Computed properties of AgLiMnS2 (I-4m2)

AgLiMnS2 was built from KLiZnS2 (I-4m2) by replacing K by Ag, then replacing Zn by Mn.

Structure relaxed by PBEsol in the program VASP. Relaxed separately: the machine-learned potential SevenNet-0.

Computing times, on virtual CPUs of a shared server
Method | k-points | One run
PBEsol (VASP) | 10×10×10 | 4.2 min on 1 CPU
SevenNet-0 | n/a | under 1 s on 1 CPU
One run is the wall time to compute the 5-atom cell from scratch, at fixed geometry with those k-points, plus any analysis of its bands, orbitals and charges, which differs between methods.

A machine-learned potential finds that this structure, once disturbed, distorts and gains at least 194 meV per atom. The density of states is a broadened average over interpolated bands, and can be 20% or more from the value at the Fermi level itself. The formation energy's elemental references include antiferromagnetic fcc Mn and the S8 molecule. Bulk AgLiMnS2 was computed with parallel spins. At its relaxed geometry under PBEsol, the lower of two antiparallel starts ends about 330 meV per magnetic atom lower, so the moment, gap and stability given are not the ground state's.

The crystal is tetragonal (I-4m2). Its primitive cell in extended XYZ format, in Å:
5
Lattice="-3.8221 0 0 0 3.8221 0 1.9111 -1.9111 -5.7846" pbc="T T T"
Li -1.911 0 -2.892
S 0 0 -4.253
S -1.911 1.911 -1.531
Ag 0 0 0
Mn 0 1.911 -2.892

Property | PBEsol | SevenNet-0
Formation energy (eV/atom) | −0.347 | −0.407
Spin moment per atom (μB) | 0.92 | n/a
Volume per atom (Å³) | 16.90 | 18.30
Density of states at E_F (states/eV per atom) | 0.30 | n/a

It has no band gap in PBEsol, and the states at the Fermi level are mainly Mn d and S p.

At 0 K, SevenNet-0 finds it unstable, with imaginary vibration at the zone centre (down to 81i cm⁻¹).